Relaxed structures: BaHBr2

One point defect at a time was put into BaHBr2: H vacancy; O interstitial. The perfect cell has 32 atoms. Its lattice was held, and the atoms relaxed.

BaHBr2 (P2/m), relaxed in HSE06:
{"group": "P2/m", "cell": {"a": 5.466, "b": 5.51, "c": 7.78, "beta": 90.68}, "sites": [["Ba", "1a", 0, 0, 0], ["Ba", "1h", 0.5, 0.5, 0.5], ["Br", "2m", 0.4963, 0, 0.7509], ["Br", "2n", 0.001, 0.5, 0.7532], ["H", "2m", 0.053, 0, 0.5306]]}

A neutral H vacancy in BaHBr2 (P2/m), 32-atom cell, spin-polarized, relaxed in HSE06:
31
Lattice="10.9323 0 0.006 5.369 -5.5101 7.7819 -5.369 -5.5101 -7.7819" pbc="T T T"
Ba 5.547 -5.51 -7.772
Br -2.663 -5.51 -5.84
Br 2.812 -5.51 -5.85
H -0.241 -5.51 -4.143
Ba 8.241 -8.257 -3.887
H 5.508 -5.51 -3.893
Ba 8.241 -2.763 -3.887
H 0.318 -5.51 -3.651
Br 2.74 -5.51 -1.955
Br 0.023 -8.262 -1.92
Br 5.484 -8.251 -1.939
Br 8.198 -5.51 -1.939
Br 0.023 -2.758 -1.92
Br 5.484 -2.769 -1.939
Ba 5.463 -5.51 -0.017
Ba 10.926 -5.51 0.006
Br 5.423 -8.268 1.907
Br 10.895 -8.28 1.932
Br 2.72 -5.51 1.93
Br 8.189 -5.51 1.933
Br 5.423 -2.752 1.907
Br 10.895 -2.741 1.932
H 5.134 -5.51 3.632
H 10.571 -5.51 3.67
Ba 8.138 -8.273 3.88
Ba 8.138 -2.747 3.88
H 5.682 -5.51 4.137
H 11.177 -5.51 4.104
Br 8.096 -5.51 5.839
Br 13.558 -5.51 5.842
Ba 10.821 -5.51 7.769

A neutral H vacancy in BaHBr2 (P2/m), 32-atom cell, spin-polarized, relaxed in r2SCAN:
31
Lattice="10.9218 0 0.0118 5.3679 -5.5013 7.7714 -5.3679 -5.5013 -7.7714" pbc="T T T"
Ba 5.538 -5.501 -7.756
Br -2.664 -5.501 -5.832
Br 2.807 -5.501 -5.836
H -0.243 -5.501 -4.136
Ba 8.23 -8.244 -3.876
H 5.502 -5.501 -3.883
Ba 8.23 -2.759 -3.876
H 0.316 -5.501 -3.646
Br 0.022 -8.249 -1.918
Br 5.479 -8.238 -1.934
Br 2.738 -5.501 -1.95
Br 8.189 -5.501 -1.934
Br 0.022 -2.754 -1.918
Br 5.479 -2.764 -1.934
Ba 5.457 -5.501 -0.014
Ba 10.915 -5.501 0.011
Br 5.419 -8.255 1.908
Br 10.884 -8.266 1.936
Br 2.716 -5.501 1.929
Br 8.18 -5.501 1.935
Br 5.419 -2.748 1.908
Br 10.884 -2.737 1.936
H 5.131 -5.501 3.629
H 10.562 -5.501 3.672
Ba 8.133 -8.26 3.878
Ba 8.133 -2.743 3.878
H 5.678 -5.501 4.133
H 11.169 -5.501 4.101
Br 8.093 -5.501 5.833
Br 13.551 -5.501 5.838
Ba 10.816 -5.501 7.762

A neutral O interstitial in BaHBr2 (P2/m), 32-atom cell, relaxed in HSE06:
33
Lattice="10.9323 0 0.006 5.369 -5.5101 7.7819 -5.369 -5.5101 -7.7819" pbc="T T T"
Ba 0.057 -5.488 -7.693
Br -2.69 -5.557 -5.832
Br 2.814 -5.502 -5.836
H 5.125 -5.543 -3.951
Ba 2.693 -8.222 -3.86
H -0.27 -5.657 -3.935
H 0.385 -5.307 -3.868
Ba -2.624 -2.798 -3.936
H 5.86 -5.477 -3.842
Br 2.752 -5.451 -1.986
Br 8.209 -5.539 -1.98
Br -0.027 -8.289 -1.943
Br 5.46 -8.289 -1.921
Br 0.037 -2.748 -1.922
Br 5.588 -2.783 -1.833
Ba 0.017 -5.536 -0.096
Ba 5.431 -5.546 -0.028
Ba 10.861 -0.065 0.012
Br 10.982 -8.344 1.794
Br 8.141 -5.417 1.824
Br 5.498 -8.251 1.95
Br 2.716 -5.53 1.917
Br 5.388 -2.755 1.937
Br 10.872 -2.868 1.993
H 10.592 -5.041 3.348
H 5.101 -5.498 3.667
Ba 8.441 -7.973 3.871
O 10.576 -5.84 3.885
Ba 2.685 -2.754 3.885
H 5.689 -5.527 4.125
H 11.345 -5.769 4.464
Br 13.478 -5.522 5.794
Br 8.015 -5.437 5.953

A neutral O interstitial in BaHBr2 (P2/m), 32-atom cell, relaxed in PBEsol:
33
Lattice="10.7221 0 -0.0042 5.2585 -5.4114 7.6271 -5.2585 -5.4114 -7.6271" pbc="T T T"
Ba 0.064 -5.389 -7.564
Br -2.626 -5.463 -5.723
Br 2.768 -5.386 -5.707
H -0.272 -5.563 -3.972
H 5.065 -5.39 -4.024
Ba -2.581 -2.76 -3.861
Ba 2.652 -8.078 -3.784
H 0.361 -5.239 -3.686
H 5.72 -5.44 -3.632
Br 2.682 -5.344 -1.956
Br -0.023 -8.154 -1.893
Br 5.368 -8.134 -1.894
Br 8.035 -5.44 -1.946
Br 0.054 -2.708 -1.902
Br 5.485 -2.732 -1.808
Ba 0.006 -5.446 -0.081
Ba 5.315 -5.445 -0.031
Ba 10.649 -0.074 0.005
Br 10.765 -8.197 1.758
Br 7.982 -5.312 1.784
Br 5.391 -8.101 1.909
Br 2.658 -5.43 1.888
Br 10.656 -2.816 1.941
Br 5.286 -2.707 1.888
H 10.403 -4.907 3.255
H 5.038 -5.403 3.53
Ba 8.249 -7.838 3.791
O 10.368 -5.715 3.812
Ba 2.638 -2.705 3.808
H 5.545 -5.417 4.102
H 11.175 -5.666 4.372
Br 13.217 -5.433 5.669
Br 7.85 -5.333 5.831

A neutral O interstitial in BaHBr2 (P2/m), 32-atom cell, relaxed in r2SCAN:
33
Lattice="10.9218 0 0.0118 5.3679 -5.5013 7.7714 -5.3679 -5.5013 -7.7714" pbc="T T T"
Ba 0.053 -5.482 -7.692
Br -2.69 -5.545 -5.824
Br 2.802 -5.484 -5.815
Ba -2.685 -8.247 -3.891
Ba 2.695 -8.22 -3.854
H -0.281 -5.649 -3.948
H 5.124 -5.55 -3.944
Ba -2.634 -2.79 -3.929
H 5.853 -5.456 -3.829
H 0.375 -5.318 -3.841
Br 8.196 -5.525 -1.964
Br 2.749 -5.444 -1.98
Br -0.027 -8.277 -1.939
Br 5.459 -8.278 -1.924
Br 0.048 -2.749 -1.934
Br 5.579 -2.774 -1.838
Ba 0.012 -5.53 -0.086
Ba 5.427 -5.533 -0.021
Ba 10.851 -0.064 0.016
Br 10.968 -8.328 1.806
Br 8.138 -5.413 1.837
Br 5.49 -8.237 1.948
Br 2.705 -5.515 1.923
Br 5.386 -2.754 1.932
Br 10.86 -2.848 1.985
H 10.602 -5.018 3.346
H 5.085 -5.488 3.68
Ba 8.406 -7.99 3.872
O 10.573 -5.818 3.887
H 5.698 -5.515 4.099
H 11.35 -5.755 4.461
Br 13.482 -5.515 5.798
Br 8.015 -5.431 5.943
